Relaxed structures: NbNO

Films of NbNO with (110) faces were cut to different thicknesses. Each has the bulk's composition, and bare surfaces. Indices refer to the conventional cell of the ordered crystal (I41md). The in-plane lattice was held at the bulk's, and all atoms relaxed.

NbNO (I41md), relaxed in PBE (GPAW):
{"group": "I4_1md", "cell": {"a": 3.928, "c": 10.343}, "sites": [["N", "4a", 0, 0, 0.0477], ["Nb", "4a", 0, 0, 0.2331], ["O", "4a", 0, 0, 0.4692]]}

The (110) surface of NbNO (I41md), 5.6 Å film, relaxed in PBE (GPAW):
12
Lattice="5.5546 0 0 -2.7773 5.1716 0 0 0 17.1751" pbc="T T F"
O 1.634 4.389 6.191
N 1.379 0.708 6.486
Nb 1.383 2.585 6.949
Nb 2.759 5.159 7.547
O -0.159 2.22 7.955
N 2.723 3.04 8.122
N 4.112 0.454 9.053
O -1.547 4.806 9.22
Nb 4.148 2.573 9.628
Nb -0.005 5.171 10.226
N -0.009 3.294 10.689
O 3.023 1.803 10.984

The (110) surface of NbNO (I41md), 7.0 Å film, relaxed in PBE (GPAW):
15
Lattice="5.5546 0 0 -2.7773 5.1716 0 0 0 18.5667" pbc="T T F"
N 1.116 0.747 6.355
O 1.374 4.43 6.554
Nb 1.531 2.592 6.921
N 3.23 3.003 7.618
Nb -2.619 5.116 7.737
O 0.375 2.282 8.346
N 4.166 0.465 9.283
Nb 4.166 2.307 9.283
O -1.389 4.846 9.283
O 2.402 2.282 10.221
Nb -0.158 5.116 10.83
N -0.453 3.003 10.948
Nb 1.246 2.592 11.645
O 1.404 4.43 12.013
N 1.661 0.747 12.212

The (110) surface of NbNO (I41md), 8.4 Å film, relaxed in PBE (GPAW):
18
Lattice="5.5546 0 0 -2.7773 5.1716 0 0 0 19.9584" pbc="T T F"
N 1.213 0.71 6.348
O 1.448 4.43 6.356
Nb 1.447 2.573 6.902
Nb -2.765 5.167 7.607
N 2.979 3.037 7.868
O 0.109 2.237 8.119
N 4.078 0.482 9.175
O -1.455 4.866 9.19
Nb 4.056 2.357 9.473
Nb -0.11 4.943 10.486
O 2.711 2.28 10.768
N -0.088 3.068 10.784
O 1.497 4.823 11.839
N 1.591 0.451 12.09
Nb 1.4 2.581 12.351
Nb -2.719 5.159 13.056
O 0.059 1.844 13.602
N 2.602 3.296 13.611

The (110) surface of NbNO (I41md), 9.7 Å film, relaxed in PBE (GPAW):
21
Lattice="5.5546 0 0 -2.7773 5.1716 0 0 0 21.3501" pbc="T T F"
N 1.322 0.714 6.326
O 1.543 4.431 6.433
Nb 1.611 2.581 6.889
Nb -2.556 5.165 7.655
N 3.203 3.011 7.77
O 0.316 2.198 8.159
O -1.316 4.91 9.208
N 4.202 0.472 9.267
Nb 4.214 2.337 9.377
O 2.777 2.302 10.675
N 0 3.099 10.675
Nb 0 5.023 10.675
Nb 1.341 2.337 11.973
N 1.353 0.472 12.083
O 1.316 4.91 12.143
O -0.316 2.198 13.191
N 2.351 3.011 13.58
Nb 2.556 5.165 13.695
Nb 3.944 2.581 14.462
O -1.543 4.431 14.917
N 4.233 0.714 15.025
